Co2Pd2SbAs (P4mm)

Co2Pd2SbAs was derived from Rh2Pd2SbAs (P4mm) by replacing Rh by Co.

The geometry is from r2SCAN (our DFT code, 500 eV cutoff) under symmetry constraints. Values from PBEsol (our DFT code), the machine-learned potential SevenNet-l3i5 and the hybrid HISS (our DFT code) follow a separate relaxation.

Computing times, on virtual CPUs of a shared AMD EPYC server
Method | k-points | One run
r2SCAN (our DFT code) | 10×10×6 | 80 s on 1 CPU
r2SCAN (VASP) | 10×10×6 | not given
PBEsol (our DFT code) | 10×10×6 | 52 s on 1 CPU
r2SCAN (our DFT code, second run) | 10×10×6 | 50 s on 1 CPU
v2-sregTM (VASP) | 10×10×6 | not given
HSE06 (our DFT code) | 8×8×5 | 72 s on 4 CPUs
HISS (our DFT code) | 8×8×5 | 71 s on 4 CPUs
SevenNet-l3i5 | n/a | under 1 s on 1 CPU
One run is the wall time to compute the 6-atom cell from scratch, at fixed geometry with those k-points, plus any analysis of its bands, orbitals and charges, which differs between methods.

The properties listed below are for a state with no moment on Co. HISS tends to make a metal's bands too wide and its moments too large, so a GGA is often nearer to measurement. HISS is a doubly range-separated hybrid on PBE, with exact exchange only at middle range. The density of states is a broadened average over interpolated bands, and can be 20% or more from the value at the Fermi level itself.

The crystal is tetragonal (P4mm). Its primitive cell in extended XYZ format, in Å:
6
Lattice="2.6598 0 2.6598 2.6598 0 -2.6598 0 6.299 0" pbc="T T T"
As 2.66 1.34 0
Co 1.33 0.022 1.33
Co 1.33 0.022 -1.33
Pd 0 2.098 0
Pd 2.66 3.813 0
Sb 0 4.697 0

At 0 K, SevenNet-l3i5 finds almost no stiffness against one strain.

Property | r2SCAN | PBEsol | SevenNet-l3i5 | HISS
Formation energy (eV/atom) | −0.199 | −0.301 | −0.332 | n/a
Volume per atom (Å³) | 14.85 | 14.54 | 15.14 | 14.37
Density of states at E_F (states/eV per atom) | 0.20 | 0.20 | n/a | 0.13

It has no band gap in r2SCAN, and the states at the Fermi level are mainly Co d and Pd d. It has none in HSE06 or HISS either.